KNiO2 (I-42d)

This crystal was built from KCoO2 (I-4) by replacing Co by Ni.

Method
VASP relaxed the cell in PBE, with PBE PAW potentials (O, K_sv, Ni), a 520 eV cutoff, Gaussian smearing of 0.1 eV. A copy was also relaxed with the machine-learned potential PET-OMat-S.

Computing times, on virtual CPUs of a shared server
Method | k-points | One run
PBE (VASP) | 10×10×10 | 2.1 min on 8 CPUs
PET-OMat-S | n/a | under 1 s on 1 CPU
One run is the wall time to compute the 8-atom cell from scratch, at fixed geometry with those k-points, plus any analysis of its bands, orbitals and charges, which differs between methods.

In PBE, the valence edge lies off the points of symmetry and was only roughly located, which at times puts the hole mass 10% or more off. Bulk KNiO2 was computed with one antiparallel order, which can lower its symmetry. At its relaxed geometry under PBE, the parallel order ends about 125 meV per magnetic atom higher, and no other order was tried.

Structure
The crystal is tetragonal (I-42d). Its primitive cell in POSCAR format:
KNiO2
1.0
-2.855 2.855 -3.7804
2.855 -2.855 -3.7804
-2.855 -2.855 3.7804
O K Ni
4 2 2
Direct
0.7443 0.875 0.3693
0.5057 0.375 0.6307
0.625 0.2557 0.1307
0.125 0.4943 0.8693
0.25 0.75 0.5
0 0 0
0.5 0.5 0
0.75 0.25 0.5

K has 4 O at 2.77 Å; Ni has 4 O at 1.84 Å.

Stability
At 0 K, PET-OMat-S finds it unstable, with imaginary vibration in a supercell of 64 atoms (down to 76i cm⁻¹).

Properties
Property | PBE | PET-OMat-S
Band gap (eV) | 0.33 | n/a
Formation energy (eV/atom) | −1.054 | n/a
Volume per atom (Å³) | 15.41 | 15.30
Bulk modulus (GPa) | n/a | 54
Harmonic-mean hole mass (m_e) | 3.25 | n/a

In PBE the gap is indirect; the valence edge is mainly Ni d and O p; the conduction edge is mainly Ni d and O p.